Relaxed structures: LuScB2O6

One point defect at a time was put into LuScB2O6: O vacancy; Sc vacancy; Lu vacancy. The perfect cell has 40 atoms. Its lattice was held, and the atoms relaxed.

A neutral O vacancy in LuScB2O6 (R-3), 40-atom cell, relaxed in r2SCAN:
39
Lattice="0 5.5869 5.2402 -4.8384 -2.7935 5.2402 4.8384 -2.7935 5.2402" pbc="T T T"
O -0.664 -1.214 3.962
B -0.013 0 3.978
O 1.368 0.051 3.96
O -0.742 1.168 3.971
Sc -4.83 -2.791 5.237
Sc 2.416 1.346 5.266
O 3.168 -2.578 6.517
O -1.667 -2.549 6.482
O -3.784 -1.454 6.501
O 1.06 -1.464 6.466
B -2.409 -1.389 6.483
B 2.435 -1.414 6.494
O -1.773 -0.169 6.517
O 0.712 1.588 6.539
O -1.382 2.76 6.537
B -0.002 2.777 6.52
O 0.665 3.986 6.498
O 3.065 -0.191 6.551
Lu -2.39 -4.167 7.849
Lu 2.364 -4.169 7.88
Lu 0.015 -0.107 7.882
Lu -4.814 -0.004 7.868
O -0.643 -3.948 9.234
B -0.107 -2.66 9.233
O 1.29 -2.622 9.193
O -3.01 0.126 9.203
O 1.773 0.201 9.224
B -2.386 1.357 9.22
O -1.01 1.404 9.201
B 2.427 1.414 9.218
O 3.806 1.459 9.197
O -3.131 2.52 9.211
O 1.706 2.586 9.2
Sc 0.008 2.785 10.443
Sc 2.42 -1.379 10.493
O -1.386 -0.072 11.731
B -0.01 -0.004 11.729
O 0.617 1.222 11.749
O 0.738 -1.158 11.765

A neutral O vacancy in LuScB2O6 (R-3), 40-atom cell, relaxed in PBEsol:
39
Lattice="0 5.5804 5.2126 -4.8328 -2.7902 5.2126 4.8328 -2.7902 5.2126" pbc="T T T"
O -0.671 -1.217 3.941
O 1.369 0.051 3.941
O -0.747 1.174 3.948
B -0.016 0 3.957
Sc 2.404 1.344 5.245
O -1.654 -2.543 6.446
O 1.056 -1.464 6.429
B -2.404 -1.383 6.447
O 3.17 -2.582 6.484
O -3.783 -1.457 6.466
B 2.436 -1.414 6.458
O -1.771 -0.157 6.483
O 3.068 -0.187 6.515
O 0.709 1.576 6.51
O -1.388 2.76 6.506
B -0.003 2.77 6.491
O 0.671 3.982 6.465
Lu -2.382 -4.153 7.808
Lu 2.354 -4.164 7.84
Lu 0.01 -0.124 7.848
Lu -4.804 -0.003 7.824
O 1.287 -2.608 9.144
O 3.808 1.457 9.147
O 1.705 2.593 9.149
O -0.636 -3.951 9.188
B -0.112 -2.657 9.187
O -3.004 0.117 9.154
O 1.767 0.2 9.174
B -2.379 1.353 9.172
O -0.999 1.401 9.152
B 2.425 1.416 9.167
O -3.128 2.518 9.163
Sc 2.419 -1.372 10.438
Sc -4.822 2.787 10.425
Sc 0.011 2.782 10.383
O 0.737 -1.161 11.698
O -1.394 -0.072 11.669
B -0.015 -0.004 11.662
O 0.615 1.226 11.684

A neutral Sc vacancy in LuScB2O6 (R-3), 40-atom cell, spin-polarized, relaxed in r2SCAN:
{"group": "R-3", "cell": {"a": 9.677, "c": 15.721}, "sites": [["B", "6c", 0, 0, 0.2542], ["B", "18f", 0.0022, 0.5024, 0.252], ["Lu", "3b", 0, 0, 0.5], ["Lu", "9d", 0, 0.5, 0.5], ["O", "18f", 0.0051, 0.1449, 0.2541], ["O", "18f", 0.0062, 0.6457, 0.2537], ["O", "18f", 0.0207, 0.1909, 0.5867], ["O", "18f", 0.0299, 0.8323, 0.0906], ["Sc", "9e", 0, 0.5, 0]]}

A neutral Sc vacancy in LuScB2O6 (R-3), 40-atom cell, spin-polarized, relaxed in PBEsol:
{"group": "R-3", "cell": {"a": 9.666, "c": 15.638}, "sites": [["B", "6c", 0, 0, 0.2542], ["B", "18f", 0.0022, 0.5021, 0.2519], ["Lu", "3b", 0, 0, 0.5], ["Lu", "9d", 0, 0.5, 0.5], ["O", "18f", 0.0052, 0.1455, 0.2541], ["O", "18f", 0.0067, 0.6465, 0.2536], ["O", "18f", 0.02, 0.1898, 0.5869], ["O", "18f", 0.0295, 0.8322, 0.0908], ["Sc", "9e", 0, 0.5, 0]]}

A neutral Lu vacancy in LuScB2O6 (R-3), 40-atom cell, spin-polarized, relaxed in r2SCAN:
{"group": "R-3", "cell": {"a": 9.677, "c": 15.721}, "sites": [["B", "6c", 0, 0, 0.254], ["B", "18f", 0.0016, 0.4983, 0.7467], ["Lu", "9d", 0, 0.5, 0.5], ["O", "18f", 0.0054, 0.145, 0.2523], ["O", "18f", 0.0056, 0.646, 0.2514], ["O", "18f", 0.0236, 0.2047, 0.5925], ["O", "18f", 0.0282, 0.8433, 0.0825], ["Sc", "3a", 0, 0, 0], ["Sc", "9e", 0, 0.5, 0]]}

A neutral Lu vacancy in LuScB2O6 (R-3), 40-atom cell, spin-polarized, relaxed in PBEsol:
{"group": "R-3", "cell": {"a": 9.666, "c": 15.638}, "sites": [["B", "6c", 0, 0, 0.254], ["B", "18f", 0.0015, 0.4991, 0.7465], ["Lu", "9d", 0, 0.5, 0.5], ["O", "18f", 0.0053, 0.1454, 0.2521], ["O", "18f", 0.0055, 0.6461, 0.2512], ["O", "18f", 0.0227, 0.2045, 0.5932], ["O", "18f", 0.0274, 0.8437, 0.0826], ["Sc", "3a", 0, 0, 0], ["Sc", "9e", 0, 0.5, 0]]}
